Relaxed structures: GeBiSbS4

In GeBiSbS4, every Sb atom was replaced by Ga or In. Each began in the structure of GeBiSbS4, and the atoms and the lattice relaxed within its symmetry.

GeBiSbS4 (I-4m2), unstable to distortion according to a learned potential, relaxed in LDA (GPAW):
{"group": "I-4m2", "cell": {"a": 5.437, "c": 10.657}, "sites": [["Bi", "2d", 0, 0.5, 0.75], ["Ge", "2a", 0, 0, 0], ["S", "4e", 0, 0, 0.247], ["S", "4f", 0, 0.5, 0.0093], ["Sb", "2b", 0, 0, 0.5]]}

GeBiSbS4 (I-4m2), unstable to distortion according to a learned potential, relaxed in PBEsol (SIESTA):
{"group": "I-4m2", "cell": {"a": 5.513, "c": 10.762}, "sites": [["Bi", "2d", 0, 0.5, 0.75], ["Ge", "2a", 0, 0, 0], ["S", "4e", 0, 0, 0.2471], ["S", "4f", 0, 0.5, 0.0102], ["Sb", "2b", 0, 0, 0.5]]}

GeBiGaS4 (I-4m2), unstable to distortion according to a learned potential, relaxed in LDA (GPAW):
{"group": "I-4m2", "cell": {"a": 5.323, "c": 10.182}, "sites": [["Bi", "2d", 0, 0.5, 0.75], ["Ga", "2b", 0, 0, 0.5], ["Ge", "2a", 0, 0, 0], ["S", "4e", 0, 0, 0.2646], ["S", "4f", 0, 0.5, 0.0142]]}

GeBiGaS4 (I-4m2), unstable to distortion according to a learned potential, relaxed in PBEsol (SIESTA):
{"group": "I-4m2", "cell": {"a": 5.404, "c": 10.276}, "sites": [["Bi", "2d", 0, 0.5, 0.75], ["Ga", "2b", 0, 0, 0.5], ["Ge", "2a", 0, 0, 0], ["S", "4e", 0, 0, 0.2668], ["S", "4f", 0, 0.5, 0.0156]]}

GeBiInS4 (I-4m2), unstable to distortion according to a learned potential, relaxed in PBEsol (SIESTA):
{"group": "I-4m2", "cell": {"a": 5.479, "c": 10.576}, "sites": [["Bi", "2d", 0, 0.5, 0.75], ["Ge", "2a", 0, 0, 0], ["In", "2b", 0, 0, 0.5], ["S", "4e", 0, 0, 0.2536], ["S", "4f", 0, 0.5, 0.0112]]}

GeBiGaS4 (I-4m2), held on the lattice of GeBiSbS4, relaxed in LDA (GPAW):
{"group": "I-4m2", "cell": {"a": 5.435, "c": 10.658}, "sites": [["Bi", "2d", 0, 0.5, 0.75], ["Ga", "2b", 0, 0, 0.5], ["Ge", "2a", 0, 0, 0], ["S", "4e", 0, 0, 0.277], ["S", "4f", 0, 0.5, 0.0053]]}

GeBiGaS4 (I-4m2), held on the lattice of GeBiSbS4, relaxed in PBEsol (SIESTA):
{"group": "I-4m2", "cell": {"a": 5.512, "c": 10.762}, "sites": [["Bi", "2d", 0, 0.5, 0.75], ["Ga", "2b", 0, 0, 0.5], ["Ge", "2a", 0, 0, 0], ["S", "4e", 0, 0, 0.2792], ["S", "4f", 0, 0.5, 0.0065]]}
